Computed properties of CaNiSn3 (I4mm)

CaNiSn3 was built from SrNiSn3 (I4mm) by replacing Sr by Ca.

Structure relaxed by r2SCAN in our DFT code. Relaxed separately: the hybrid HSE06 (our DFT code).

Computing times, on virtual CPUs of a shared AMD EPYC server
Method | k-points | One run
r2SCAN (our DFT code) | 9×9×9 | 81 s on 1 CPU
MS-B86bl (VASP) | 9×9×9 | not given
r2SCAN+SOC (our DFT code) | 9×9×9 | 3 min on 1 CPU
HSE06 (our DFT code) | 7×7×7 | 86 s on 4 CPUs
HISS+SOC (our DFT code) | 7×7×7 | 4 min on 16 CPUs
One run is the wall time to compute the 5-atom cell from scratch, at fixed geometry with those k-points, plus any analysis of its bands, orbitals and charges, which differs between methods.

The properties listed below are for a state with no moment on Ni. The plasma energy is the unscreened one, from the bands' slopes on the Fermi surface, which was sampled on a fine grid of its own, and not on the k-mesh. It is not the plasmon's energy, which is shifted by transitions between bands. Among metals that have been measured, Drude fits to optical data mostly come within 10% of such values for simple and noble metals. They are up to about 40% lower for transition metals and their compounds, and lower still for strongly correlated ones. The mean over directions is a root mean square. The resistivity is only the part that phonons cause in a perfect, ordered crystal, by the Boltzmann equation with harmonic phonons and no thermal expansion. In tests, half of 74 compounds measured 1.1 to 2 times r2SCAN's value, or 1.2 to 2.1 times PBEsol's, in part from their defects. A quarter measured more, carbides often several times as much, and a few about a third less than was computed. The mean over directions is the inverse of the mean conductivity, and is near a polycrystal's value. HSE06 tends to make a metal's bands too wide and its moments too large, so a GGA is often nearer to measurement.

Tetragonal, I4mm (No. 107), with a = 4.678 Å, c = 10.841 Å
Ni 2a (0, 0, 0.6590)
Ca 2a (0, 0, 0.9955)
Sn 2a (0, 0, 0.4333), 4b (0, 1/2, 0.2501)

Property | r2SCAN | HSE06
Formation energy (eV/atom) | −0.363 | −0.373
Volume per atom (Å³) | 23.73 | 23.66
Resistivity from phonons at 300 K (mean over directions), in μΩ cm | 24.2 | n/a
Drude plasma energy (mean over directions), in eV | 4.21 | n/a

It has no band gap in r2SCAN, and the states at the Fermi level are mainly Sn p and Ni d. It has none in HSE06 or HISS+SOC either.

At 0 K, r2SCAN finds no imaginary vibration in a supercell of 135 atoms, though the machine-learned potential MACE-MPA-0 finds almost no stiffness against one strain.